CaCdSi2N4 (I-4)

This crystal was derived from CaZnSi2N4 (I-4) by replacing Zn by Cd.

Method
The geometry is from r2SCAN (our DFT code, 500 eV cutoff) under symmetry constraints. Single-point runs followed with the hybrid HSE06 (our DFT code). Values from PBEsol (our DFT code) follow a separate relaxation.

Computing times, on virtual CPUs of a shared AMD EPYC server
Method | k-points | One run
r2SCAN (our DFT code) | 7×7×7 | 42 s on 1 CPU
PBEsol (our DFT code) | 7×7×7 | 27 s on 1 CPU
r2SCAN+D4 (our DFT code) | 7×7×7 | 27 s on 1 CPU
HLE17 (VASP) | 7×7×7 | not given
HSE06 (our DFT code) | 4×4×4 | 38 s on 1 CPU
B3PW91 (VASP) | 4×4×4 | not given
RPA@r2SCAN (VASP) | n/a | not given
One run is the wall time to compute the 8-atom cell from scratch, at fixed geometry with those k-points, plus any analysis of its bands, orbitals and charges, which differs between methods. The RPA's time for a cell covers about twenty starts of its program, on the primitive cell and several k-meshes, which count as one run.

Structure
The crystal is tetragonal (I-4). Its primitive cell in extended XYZ format, in Å:
8
Lattice="-2.5035 2.5035 3.8113 2.5035 -2.5035 3.8113 2.5035 2.5035 -3.8113" pbc="T T T"
N 1.229 -0.757 4.788
N 1.747 1.275 -0.977
N 1.275 3.26 0.977
N 0.757 1.229 2.834
Si 0 0 3.811
Si 0 2.504 1.906
Ca 0 0 0
Cd 2.504 0 1.906

Ca has 4 N at 2.37 Å; Cd has 4 N at 2.33 Å; Si has 4 N at 1.74 to 1.75 Å.

Properties
Property | Method and value
Band gap (eV) | r2SCAN gives 2.66, HSE06 gives 3.42, PBEsol gives 2.27
Formation energy (eV/atom) | r2SCAN gives −1.078, PBEsol gives −1.009
Volume per atom (Å³) | r2SCAN gives 11.94, PBEsol gives 11.89
Mean static permittivity | r2SCAN gives 12.5, PBEsol gives 12.8
Bulk modulus (GPa) | PBEsol gives 160
Harmonic-mean electron mass (m_e) | r2SCAN gives 0.338, PBEsol gives 0.327

In r2SCAN the gap is indirect; the valence edge is mainly N p; the conduction edge is mainly N s and Cd s.

Stability
At 0 K, r2SCAN finds no imaginary vibration at the zone centre. The RPA's numerical error is about 5 meV per atom in a crystal with a clear gap and 15 in one without, or at times three times that, so it doesn't resolve smaller differences. In RPA@r2SCAN (VASP), at the r2SCAN geometry, this crystal's formation energy from the elements is −0.995 eV/atom.